Crystal record: Pb2ZrSnO6 (P4mm)

This crystal was built from Pb2ZrTiO6 (P4/mmm; itself made from PbTiO3 by substitution) by replacing Ti by Sn, then relaxing it anew from a structure of space group P4mm.

Method
We optimised the atoms and lattice with plane-wave LDA in VASP, keeping the symmetry. We then ran the hybrid HSE06@PBE (GPAW) on the result. For comparison we relaxed it with the machine-learned potential MACE-MPA-0.

Computing times, on virtual CPUs of a shared server
Method | k-points | One run
LDA (VASP) | 4×4×6 | not given
mBJ (VASP) | 4×4×6 | not given
HSE06@PBE (GPAW) | 3×3×3 | 2 min on 4 CPUs
MACE-MPA-0 | n/a | under 1 s on 1 CPU
One run is the wall time to compute the 10-atom cell from scratch, at fixed geometry with those k-points, plus any analysis of its bands, orbitals and charges, which differs between methods.

A machine-learned potential finds that this structure, once disturbed, distorts and gains at least 14 meV per atom. Spin-orbit coupling is left out of the properties listed below, though the crystal holds Pb.

Structure
data_Pb2ZrSnO6
_symmetry_space_group_name_H-M 'P4mm'
_symmetry_Int_Tables_number 99
_cell_length_a 5.749
_cell_length_b 5.749
_cell_length_c 4.155
_cell_angle_alpha 90
_cell_angle_beta 90
_cell_angle_gamma 90
loop_
_atom_site_label
_atom_site_fract_x
_atom_site_fract_y
_atom_site_fract_z
O1 0.2485 0.2485 0.6288
O2 0 0 0.0933
O3 0.5 0.5 0.0859
Sn1 0 0 0.5774
Zr1 0.5 0.5 0.5614
Pb1 0 0.5 0.0028

Properties
Property | Method and value
Band gap (eV) | LDA gives 2.30, HSE06@PBE gives 3.44
Formation energy (eV/atom) | LDA gives −2.290, MACE-MPA-0 gives −2.058
Volume per atom (Å³) | LDA gives 13.73, MACE-MPA-0 gives 14.75
Harmonic-mean electron mass (m_e) | LDA gives 0.337
Harmonic-mean hole mass (m_e) | LDA gives 0.64

In LDA the gap is indirect; the valence edge is mainly O p and Pb s; the conduction edge is mainly Pb p.

Stability
At 0 K, LDA finds it unstable, with imaginary vibration at the zone centre (down to 83i cm⁻¹). In LDA another structure, of space group R3m, lies 17 meV/atom lower.